Pd2CuAl3 (P4/mmm)

This crystal was built from Pd2NiAl3 (P4/mmm) by replacing Ni by Cu.

The geometry is from r2SCAN (500 eV cutoff) under symmetry constraints. Values from the hybrid HSE06 follow a separate relaxation.

Computing times, on virtual CPUs of a shared AMD EPYC server
Method | k-points | One run
r2SCAN | 14×14×5 | 41 s on 1 CPU
r2SCAN+rVV10 | 14×14×5 | 27 s on 1 CPU
HSE12s | 11×11×4 | 36 s on 4 CPUs
HSE06 | 11×11×4 | 32 s on 4 CPUs
One run is the wall time to compute the 6-atom cell from scratch, at fixed geometry with those k-points, plus any analysis of its bands, orbitals and charges, which differs between methods.

The plasma energy is the unscreened one, from the bands' slopes on the Fermi surface, which was sampled on a fine grid of its own, and not on the k-mesh. It is not the plasmon's energy, which is shifted by transitions between bands. Among metals that have been measured, Drude fits to optical data mostly come within 10% of such values for simple and noble metals. They are up to about 40% lower for transition metals and their compounds, and lower still for strongly correlated ones. The mean over directions is a root mean square. The resistivity is only the part that phonons cause in a perfect, ordered crystal, by the Boltzmann equation with harmonic phonons and no thermal expansion. In tests, half of 74 compounds measured 1.1 to 2 times r2SCAN's value, or 1.2 to 2.1 times PBEsol's, in part from their defects. A quarter measured more, carbides often several times as much, and a few about a third less than was computed. The mean over directions is the inverse of the mean conductivity, and is near a polycrystal's value. HSE06 tends to make a metal's bands too wide and its moments too large, so a GGA is often nearer to measurement.

The crystal is tetragonal (P4/mmm). Its primitive cell in extended XYZ format, in Å:
6
Lattice="3.0465 0 0 0 3.0465 0 0 0 8.9124" pbc="T T T"
Al 1.523 1.523 4.456
Al 1.523 1.523 1.436
Al 1.523 1.523 7.477
Cu 0 0 0
Pd 0 0 2.928
Pd 0 0 5.985

Formation energy (eV/atom): r2SCAN gives −0.685, HSE06 gives −0.785
Volume per atom (Å³): r2SCAN gives 13.79, HSE06 gives 13.90
Resistivity from phonons at 300 K (mean over directions), in μΩ cm: r2SCAN gives 8.59
Drude plasma energy (mean over directions), in eV: r2SCAN gives 6.92

It has no band gap in r2SCAN. It has none in HSE12s or HSE06 either. The force field EAM has no result, as it relaxes the parent to another structure.

At 0 K, r2SCAN finds no imaginary vibration in a supercell of 192 atoms.